Relaxed structures: CuCrTiTe4

In CuCrTiTe4, every Te atom was replaced by S or Se. Each began in the structure of CuCrTiTe4, and the atoms and the lattice relaxed within its symmetry.

CuCrTiS4 (Ima2), spin-polarized, relaxed in PBEsol (GPAW):
{"group": "Ima2", "cell": {"a": 7.039, "b": 9.77, "c": 6.865}, "sites": [["Cr", "4a", 0, 0, 0.7554], ["Cu", "4b", 0.25, 0.6258, 0.7615], ["S", "4b", 0.25, 0.0076, 0.5241], ["S", "4b", 0.25, 0.5006, 0.49], ["S", "8c", 0.0078, 0.2429, 0.7469], ["Ti", "4b", 0.25, 0.2405, 0.9834]]}
